Computed properties of HfNbN2 (P-3m1)

The starting structure is that of NbN (P6_3/mmc), with 1/2 of the Nb replaced by Hf in one ordered arrangement.

Structure relaxed by LDA in the program VASP. Relaxed separately: the machine-learned potential PET-OMat-S.

Computing times, on virtual CPUs of a shared server
Method | k-points | One run
LDA (VASP) | 15×15×4 | 3.7 min on 1 CPU
r2SCAN (VASP) | 15×15×4 | 7.4 min on 1 CPU
PET-OMat-S | n/a | under 1 s on 1 CPU
One run is the wall time to compute the 8-atom cell from scratch, at fixed geometry with those k-points, plus any analysis of its bands, orbitals and charges, which differs between methods.

The density of states is a broadened average over interpolated bands, and can be 20% or more from the value at the Fermi level itself.

The crystal is trigonal, P-3m1 (No. 164), with a = 3.019 Å, c = 10.830 Å. Its sites are N 1a (0, 0, 0), 2c (0, 0, 0.2530), 1b (0, 0, 1/2); Nb 2d (2/3, 1/3, 0.3747); Hf 2d (1/3, 2/3, 0.1230).

At 0 K, LDA in the program Quantum ESPRESSO finds no imaginary vibration at the zone centre.

Property | LDA | PET-OMat-S
Formation energy (eV/atom) | −1.854 | −1.414
Volume per atom (Å³) | 10.68 | 11.28
Bulk modulus (GPa) | n/a | 287
Density of states at E_F (states/eV per atom) | 0.29 | n/a
Highest phonon at Γ (cm⁻¹) | n/a | 648

It has no band gap in LDA, and the states at the Fermi level are mainly Hf d and Nb d.